Relaxed structures: VAl

Biaxial strain was applied to VAl in the (0001) plane. Positive strain is tensile. The atoms and the rest of the lattice relaxed, so that the only stress is the imposed one.

VAl (P-6m2), +1.5% biaxial strain in the (0001) plane, relaxed in PBEsol (VASP):
{"group": "P-6m2", "cell": {"a": 2.773, "c": 4.347}, "sites": [["Al", "1b", 0, 0, 0.5], ["V", "1e", "2/3", "1/3", 0]]}

VAl (P-6m2), +3% biaxial strain in the (0001) plane, relaxed in PBEsol (VASP):
{"group": "P-6m2", "cell": {"a": 2.814, "c": 4.319}, "sites": [["Al", "1b", 0, 0, 0.5], ["V", "1e", "2/3", "1/3", 0]]}

VAl (P-6m2), +4.5% biaxial strain in the (0001) plane, relaxed in PBEsol (VASP):
{"group": "P-6m2", "cell": {"a": 2.855, "c": 4.29}, "sites": [["Al", "1b", 0, 0, 0.5], ["V", "1e", "2/3", "1/3", 0]]}

VAl (P-6m2), +4.5% biaxial strain in the (0001) plane, other dimensions held, relaxed in PBEsol (VASP):
{"group": "P-6m2", "cell": {"a": 2.855, "c": 4.375}, "sites": [["Al", "1b", 0, 0, 0.5], ["V", "1e", "2/3", "1/3", 0]]}
